Relaxed structures: Y2NP

In Y2NP, one Y atom in 14 was replaced by Ba or La. All runs used one cell of 28 atoms, in which the atoms and the lattice relaxed.

Y2NP (R-3m), relaxed in PBEsol (VASP):
{"group": "R-3m", "cell": {"a": 3.653, "c": 18.508}, "sites": [["N", "3b", 0, 0, 0.5], ["P", "3a", 0, 0, 0], ["Y", "6c", 0, 0, 0.2392]]}

Ba substituting for Y in Y2NP (R-3m), 1 in 14, relaxed in PBEsol (VASP):
{"group": "R3", "cell": {"a": 9.769, "c": 18.751}, "sites": [["Ba", "3a", 0, 0, 0.0495], ["N", "3a", 0, 0, 0.7859], ["N", "9b", 0.0387, 0.2312, 0.452], ["N", "9b", 0.1137, 0.7154, 0.7869], ["P", "3a", 0, 0, 0.2813], ["P", "9b", 0.0519, 0.2531, 0.9496], ["P", "9b", 0.1453, 0.7136, 0.286], ["Y", "3a", 0, 0, 0.5239], ["Y", "9b", 0.0509, 0.2361, 0.715], ["Y", "9b", 0.0591, 0.2475, 0.1905], ["Y", "9b", 0.1405, 0.7068, 0.047], ["Y", "9b", 0.1456, 0.7153, 0.5263]]}

La substituting for Y in Y2NP (R-3m), 1 in 14, relaxed in PBEsol (VASP):
{"group": "R3", "cell": {"a": 9.724, "c": 18.593}, "sites": [["La", "3a", 0, 0, 0.9538], ["N", "3a", 0, 0, 0.2145], ["N", "9b", 0.0493, 0.8004, 0.8802], ["N", "9b", 0.1431, 0.4307, 0.2144], ["P", "3a", 0, 0, 0.7158], ["P", "9b", 0.0472, 0.8101, 0.3808], ["P", "9b", 0.1383, 0.4225, 0.7157], ["Y", "3a", 0, 0, 0.4749], ["Y", "9b", 0.044, 0.8091, 0.6201], ["Y", "9b", 0.0478, 0.8101, 0.1413], ["Y", "9b", 0.1433, 0.4248, 0.475], ["Y", "9b", 0.1447, 0.4306, 0.9529]]}
